Si2SbAsTe5 (P3m1)

Si2SbAsTe5 was derived from Ge2SbAsTe5 (P3m1; itself made from Ge2As2Te5 by substitution) by replacing Ge by Si.

Method
The geometry is from rev-vdW-DF2 (VASP, 500 eV cutoff) under symmetry constraints.

Computing times, on virtual CPUs of a shared server
Method | k-points | One run
rev-vdW-DF2 (VASP) | 9×9×2 | 2.3 min on 6 CPUs
LAK (VASP) | 9×9×2 | 6.4 min on 2 CPUs
One run is the wall time to compute the 9-atom cell from scratch, at fixed geometry with those k-points, plus any analysis of its bands, orbitals and charges, which differs between methods.

Structure
The crystal is trigonal, P3m1 (No. 156), with a = 4.149 Å, c = 16.757 Å. Its sites are Si 1b (1/3, 2/3, 0.4055), 1c (2/3, 1/3, 0.6054); As 1a (0, 0, 0.8130); Sb 1a (0, 0, 0.1825); Te 1c (2/3, 1/3, 0.3079), 1b (1/3, 2/3, 0.0747), 1c (2/3, 1/3, 0.9061), 1a (0, 0, 0.5041), 1b (1/3, 2/3, 0.7007). Si has 6 Te at 2.88 to 2.94 Å; Sb has 6 Te at 3.00 to 3.19 Å.

Properties
Formation energy (eV/atom): rev-vdW-DF2 gives 0.044
Volume per atom (Å³): rev-vdW-DF2 gives 27.76

It has no band gap in rev-vdW-DF2.

Stability
In rev-vdW-DF2 it is unstable against its elements.